Relaxed structures: Ni3Au4

A uniaxial stress strained Ni3Au4 along [100]. Positive strain is tensile. The atoms and the rest of the lattice relaxed, so that the only stress is the imposed one.

Ni3Au4 (I4/mmm), -2.4% uniaxial strain along [100], spin-polarized, relaxed in PBEsol (VASP):
{"group": "Immm", "cell": {"a": 2.778, "b": 2.833, "c": 25.153}, "sites": [["Au", "4i", 0, 0, 0.1543], ["Au", "4i", 0, 0, 0.4311], ["Ni", "2a", 0, 0, 0], ["Ni", "4i", 0, 0, 0.276]]}

Ni3Au4 (I4/mmm), -1.2% uniaxial strain along [100], spin-polarized, relaxed in PBEsol (VASP):
{"group": "Immm", "cell": {"a": 2.812, "b": 2.839, "c": 24.816}, "sites": [["Au", "4i", 0, 0, 0.1544], ["Au", "4i", 0, 0, 0.4311], ["Ni", "2a", 0, 0, 0], ["Ni", "4i", 0, 0, 0.2758]]}

Ni3Au4 (I4/mmm), +1.2% uniaxial strain along [100], spin-polarized, relaxed in PBEsol (VASP):
{"group": "Immm", "cell": {"a": 2.85, "b": 2.881, "c": 24.152}, "sites": [["Au", "4i", 0, 0, 0.1547], ["Au", "4i", 0, 0, 0.4312], ["Ni", "2a", 0, 0, 0], ["Ni", "4i", 0, 0, 0.2755]]}

Ni3Au4 (I4/mmm), +2.4% uniaxial strain along [100], spin-polarized, relaxed in PBEsol (VASP) (doubtful):
{"group": "Immm", "cell": {"a": 2.852, "b": 2.915, "c": 23.877}, "sites": [["Au", "4i", 0, 0, 0.1548], ["Au", "4i", 0, 0, 0.4312], ["Ni", "2a", 0, 0, 0], ["Ni", "4i", 0, 0, 0.2754]]}

Ni3Au4 (I4/mmm), +2.4% uniaxial strain along [100], other dimensions held, spin-polarized, relaxed in PBEsol (VASP):
{"group": "Immm", "cell": {"a": 2.846, "b": 2.915, "c": 24.464}, "sites": [["Au", "4i", 0, 0, 0.1548], ["Au", "4i", 0, 0, 0.4312], ["Ni", "2a", 0, 0, 0], ["Ni", "4i", 0, 0, 0.2754]]}
